Relaxed structures: TiCo2P2

Superlattices of TiCo2P2 and TiCo2As2 were built with (0001) interfaces. Each has n planes of P and then n of As, and n was varied. Indices refer to the conventional cell of the ordered crystal (P-3m1). Each stands free: its atoms and lattice relaxed, so the two kinds of layer share one in-plane lattice. The two pure crystals are given unstrained, in the same structure.

TiCo2P2 (P-3m1), relaxed in PBEsol (VASP):
{"group": "P-3m1", "cell": {"a": 3.58, "c": 5.687}, "sites": [["Co", "2d", "1/3", "2/3", 0.3572], ["P", "2d", "1/3", "2/3", 0.7434], ["Ti", "1a", 0, 0, 0]]}

TiCo2AsP (P3m1), 1 + 1 superlattice, relaxed in PBEsol (VASP):
{"group": "P3m1", "cell": {"a": 3.668, "c": 5.768}, "sites": [["As", "1b", "1/3", "2/3", 0.7503], ["Co", "1b", "1/3", "2/3", 0.3465], ["Co", "1c", "2/3", "1/3", 0.6319], ["P", "1c", "2/3", "1/3", 0.2569], ["Ti", "1a", 0, 0, 0.0144]]}

TiCo2AsP (P-3m1), 2 + 2 superlattice, relaxed in PBEsol (VASP):
{"group": "P-3m1", "cell": {"a": 3.662, "c": 11.576}, "sites": [["As", "2d", "1/3", "2/3", 0.3705], ["Co", "2d", "1/3", "2/3", 0.1685], ["Co", "2d", "1/3", "2/3", 0.6895], ["P", "2d", "1/3", "2/3", 0.876], ["Ti", "1a", 0, 0, 0], ["Ti", "1b", 0, 0, 0.5]]}

TiCo2AsP (P3m1), 3 + 3 superlattice, relaxed in r2SCAN (VASP):
{"group": "P3m1", "cell": {"a": 3.678, "c": 17.488}, "sites": [["As", "1b", "1/3", "2/3", 0.2437], ["As", "1b", "1/3", "2/3", 0.5884], ["As", "1c", "2/3", "1/3", 0.4177], ["Co", "1b", "1/3", "2/3", 0.1097], ["Co", "1b", "1/3", "2/3", 0.4561], ["Co", "1b", "1/3", "2/3", 0.7892], ["Co", "1c", "2/3", "1/3", 0.204], ["Co", "1c", "2/3", "1/3", 0.5505], ["Co", "1c", "2/3", "1/3", 0.8832], ["P", "1b", "1/3", "2/3", 0.9137], ["P", "1c", "2/3", "1/3", 0.0805], ["P", "1c", "2/3", "1/3", 0.7583], ["Ti", "1a", 0, 0, 0.3305], ["Ti", "1a", 0, 0, 0.6774], ["Ti", "1a", 0, 0, 0.9969]]}

TiCo2AsP (P3m1), 3 + 3 superlattice, relaxed in PBEsol (VASP):
{"group": "P3m1", "cell": {"a": 3.666, "c": 17.322}, "sites": [["As", "1b", "1/3", "2/3", 0.2442], ["As", "1b", "1/3", "2/3", 0.5892], ["As", "1c", "2/3", "1/3", 0.417], ["Co", "1b", "1/3", "2/3", 0.1092], ["Co", "1b", "1/3", "2/3", 0.4559], ["Co", "1b", "1/3", "2/3", 0.7888], ["Co", "1c", "2/3", "1/3", 0.2043], ["Co", "1c", "2/3", "1/3", 0.5508], ["Co", "1c", "2/3", "1/3", 0.8837], ["P", "1b", "1/3", "2/3", 0.9144], ["P", "1c", "2/3", "1/3", 0.0797], ["P", "1c", "2/3", "1/3", 0.7578], ["Ti", "1a", 0, 0, 0.3305], ["Ti", "1a", 0, 0, 0.6774], ["Ti", "1a", 0, 0, 0.997]]}

TiCo2As2 (P-3m1), relaxed in PBEsol (VASP):
{"group": "P-3m1", "cell": {"a": 3.768, "c": 5.799}, "sites": [["As", "2d", "1/3", "2/3", 0.749], ["Co", "2d", "1/3", "2/3", 0.3534], ["Ti", "1a", 0, 0, 0]]}
